Relaxed structures: TiAg

Biaxial strain was applied to TiAg in the (001) plane. Positive strain is tensile. The atoms and the rest of the lattice relaxed, so that the only stress is the imposed one.

TiAg (P4/nmm), -0.75% biaxial strain in the (001) plane, relaxed in PBE (VASP):
{"group": "P4/nmm", "origin": 2, "cell": {"a": 2.89, "c": 8.302}, "sites": [["Ag", "2c", 0.25, 0.25, 0.3709], ["Ti", "2c", 0.25, 0.25, 0.8859]]}

TiAg (P4/nmm), +0.75% biaxial strain in the (001) plane, relaxed in PBE (VASP):
{"group": "P4/nmm", "origin": 2, "cell": {"a": 2.934, "c": 8.164}, "sites": [["Ag", "2c", 0.25, 0.25, 0.3709], ["Ti", "2c", 0.25, 0.25, 0.8854]]}

TiAg (P4/nmm), +1.5% biaxial strain in the (001) plane, relaxed in PBE (VASP):
{"group": "P4/nmm", "origin": 2, "cell": {"a": 2.956, "c": 8.094}, "sites": [["Ag", "2c", 0.25, 0.25, 0.371], ["Ti", "2c", 0.25, 0.25, 0.8851]]}

TiAg (P4/nmm), +1.5% biaxial strain in the (001) plane, other dimensions held, relaxed in PBE (VASP):
{"group": "P4/nmm", "origin": 2, "cell": {"a": 2.956, "c": 8.232}, "sites": [["Ag", "2c", 0.25, 0.25, 0.3704], ["Ti", "2c", 0.25, 0.25, 0.8861]]}
